Relaxed structures: Zn

Films of Zn with (10-10) faces were cut to different thicknesses. Each has the bulk's composition, and bare surfaces. The in-plane lattice was held at the bulk's, and all atoms relaxed.

The (10-10) surface of Zn (P63/mmc), 6.8 Å film, relaxed in PBE (GPAW):
6
Lattice="2.6258 0 0 0 5.0937 0 0 0 18.3195" pbc="T T F"
Zn 0 1.273 6.72
Zn 1.313 3.82 6.718
Zn 1.313 1.273 9.16
Zn 0 3.82 9.159
Zn 0 1.273 11.601
Zn 1.313 3.82 11.6

The (10-10) surface of Zn (P63/mmc), 9.1 Å film, relaxed in PBE (GPAW):
8
Lattice="2.6258 0 0 0 5.0937 0 0 0 20.5993" pbc="T T F"
Zn 0 1.273 6.663
Zn 1.313 3.82 6.663
Zn 1.313 1.273 9.109
Zn 0 3.82 9.109
Zn 0 1.273 11.49
Zn 1.313 3.82 11.49
Zn 1.313 1.273 13.937
Zn 0 3.82 13.937

The (10-10) surface of Zn (P63/mmc), 11.4 Å film, relaxed in PBE (GPAW):
10
Lattice="2.6258 0 0 0 5.0937 0 0 0 22.8791" pbc="T T F"
Zn 0 1.273 6.73
Zn 1.313 3.82 6.73
Zn 1.313 1.273 9.118
Zn 0 3.82 9.118
Zn 0 1.273 11.44
Zn 1.313 3.82 11.44
Zn 1.313 1.273 13.761
Zn 0 3.82 13.761
Zn 0 1.273 16.149
Zn 1.313 3.82 16.149

The (10-10) surface of Zn (P63/mmc), 13.7 Å film, relaxed in PBE (GPAW):
12
Lattice="2.6258 0 0 0 5.0937 0 0 0 25.1589" pbc="T T F"
Zn 0 1.273 6.698
Zn 1.313 3.82 6.698
Zn 1.313 1.273 9.102
Zn 0 3.82 9.102
Zn 0 1.273 11.423
Zn 1.313 3.82 11.423
Zn 1.313 1.273 13.736
Zn 0 3.82 13.736
Zn 0 1.273 16.057
Zn 1.313 3.82 16.057
Zn 1.313 1.273 18.46
Zn 0 3.82 18.46
